Relaxed structures: Ti8Ta2C5

One point defect at a time was put into Ti8Ta2C5: Ti vacancy (site 2 of 4); Ta vacancy. The perfect cell has 30 atoms. Its lattice was held, and the atoms relaxed.

Ti8Ta2C5 (P-1), relaxed in r2SCAN:
{"group": "P-1", "cell": {"a": 3.077, "b": 5.961, "c": 11.16, "alpha": 80.28, "beta": 82.14, "gamma": 89.59}, "sites": [["C", "1c", 0, 0.5, 0], ["C", "2i", 0.2009, 0.1008, 0.5989], ["C", "2i", 0.3966, 0.6928, 0.205], ["Ta", "2i", 0.4931, 0.7492, 0.0066], ["Ti", "2i", 0.0972, 0.5451, 0.8018], ["Ti", "2i", 0.107, 0.0598, 0.793], ["Ti", "2i", 0.2942, 0.139, 0.406], ["Ti", "2i", 0.304, 0.6592, 0.396]]}

A neutral Ti vacancy (site 2 of 4) in Ti8Ta2C5 (P-1), 30-atom cell, relaxed in r2SCAN:
29
Lattice="0.0031 -6.1538 0.0228 1.0476 -3.0557 -5.8573 11.0555 -1.5442 0.0728" pbc="T T T"
Ti 3.319 -9.163 -5.421
Ti 3.319 -6.206 -5.432
C 5.406 -6.063 -5.262
C 5.407 -9.285 -5.248
Ti 7.472 -9.226 -4.996
Ti 7.474 -6.109 -5.011
Ta 0.817 -7.69 -4.362
Ta 0.853 -4.612 -4.372
C 2.968 -7.683 -3.98
C 3.007 -4.608 -4.045
Ti 5.069 -4.597 -3.847
Ti 9.424 -7.691 -3.101
Ti 9.428 -4.616 -3.125
C 0.533 -6.145 -2.893
C 0.531 -3.067 -2.902
Ti 2.675 -3.064 -2.654
Ti 2.68 -6.144 -2.641
Ti 7.048 -6.138 -1.967
Ti 7.051 -3.096 -1.977
C 9.107 -6.146 -1.713
C 9.11 -3.076 -1.726
Ta 11.245 -6.145 -1.365
Ta 11.245 -3.065 -1.376
Ti 4.623 -1.542 -0.871
Ti 4.611 -4.619 -0.693
C 6.689 -1.536 -0.621
C 6.71 -4.616 -0.53
Ti 8.83 -4.605 -0.272
Ti 8.806 -1.532 -0.287

A neutral Ti vacancy (site 2 of 4) in Ti8Ta2C5 (P-1), 30-atom cell, relaxed in PBEsol:
29
Lattice="0.0019 -6.1155 0.0154 1.0464 -3.0434 -5.8208 10.948 -1.5323 0.0525" pbc="T T T"
Ti 3.29 -9.113 -5.4
Ti 3.29 -6.164 -5.408
C 5.359 -9.224 -5.223
C 5.359 -6.039 -5.231
Ti 7.411 -9.169 -4.98
Ti 7.411 -6.087 -4.989
Ta 0.842 -4.584 -4.353
Ta 0.812 -7.643 -4.346
C 2.959 -7.637 -3.963
C 2.98 -4.581 -4.03
Ti 5.032 -4.573 -3.824
Ti 9.339 -7.643 -3.108
Ti 9.338 -4.587 -3.124
C 0.533 -6.11 -2.884
C 0.531 -3.05 -2.89
Ti 2.662 -6.106 -2.63
Ti 2.659 -3.051 -2.639
Ti 6.969 -6.107 -1.977
Ti 6.971 -3.069 -1.983
C 9.02 -6.11 -1.724
C 9.024 -3.058 -1.734
Ta 11.15 -6.11 -1.378
Ta 11.151 -3.05 -1.386
Ti 4.577 -1.531 -0.876
Ti 4.553 -4.589 -0.702
C 6.64 -4.587 -0.553
C 6.63 -1.527 -0.615
Ti 8.739 -4.58 -0.293
Ti 8.727 -1.525 -0.305

A neutral Ta vacancy in Ti8Ta2C5 (P-1), 30-atom cell, relaxed in r2SCAN:
29
Lattice="0.0031 -6.1538 0.0228 1.0476 -3.0557 -5.8573 11.0555 -1.5442 0.0728" pbc="T T T"
Ti 3.271 -9.252 -5.492
Ti 3.265 -6.112 -5.503
C 5.364 -9.217 -5.221
C 5.362 -6.135 -5.226
Ti 7.46 -9.209 -4.952
Ti 7.46 -6.133 -4.964
Ta 0.844 -7.681 -4.444
Ta 0.823 -4.605 -4.316
C 2.935 -7.678 -4.128
C 2.971 -4.602 -4.037
Ti 5.035 -7.676 -3.823
Ti 5.065 -4.593 -3.829
Ti 9.525 -7.623 -3.063
Ti 9.524 -4.685 -3.073
C 0.563 -6.181 -2.911
C 0.562 -3.022 -2.925
Ti 2.639 -6.145 -2.666
Ti 2.639 -3.052 -2.678
Ti 6.993 -6.157 -1.919
Ti 7.043 -3.082 -1.929
C 9.08 -6.152 -1.667
C 9.151 -3.076 -1.735
Ta 11.276 -3.069 -1.435
Ti 4.623 -4.622 -0.771
Ti 4.635 -1.548 -0.794
C 6.742 -4.615 -0.508
C 6.742 -1.542 -0.521
Ti 8.847 -4.614 -0.288
Ti 8.842 -1.534 -0.301

A neutral Ta vacancy in Ti8Ta2C5 (P-1), 30-atom cell, relaxed in PBEsol:
29
Lattice="0.0019 -6.1155 0.0154 1.0464 -3.0434 -5.8208 10.948 -1.5323 0.0525" pbc="T T T"
Ti 3.238 -9.188 -5.473
Ti 3.234 -6.087 -5.481
C 5.321 -9.165 -5.205
C 5.319 -6.102 -5.208
Ti 7.407 -9.16 -4.939
Ti 7.403 -6.1 -4.945
Ta 0.833 -7.637 -4.424
Ta 0.805 -4.58 -4.289
C 2.918 -7.635 -4.097
C 2.943 -4.578 -4.03
Ti 5.006 -7.634 -3.81
Ti 5.023 -4.572 -3.812
Ti 9.424 -7.582 -3.073
Ti 9.423 -4.649 -3.079
C 0.557 -6.139 -2.886
C 0.557 -3.016 -2.895
Ti 2.624 -6.109 -2.652
Ti 2.624 -3.042 -2.66
Ti 6.927 -6.118 -1.932
Ti 6.971 -3.061 -1.94
C 9.008 -6.114 -1.678
C 9.06 -3.057 -1.744
Ta 11.173 -3.052 -1.432
Ti 4.579 -4.591 -0.784
Ti 4.584 -1.535 -0.801
C 6.678 -4.586 -0.526
C 6.676 -1.532 -0.534
Ti 8.767 -4.585 -0.307
Ti 8.764 -1.526 -0.315
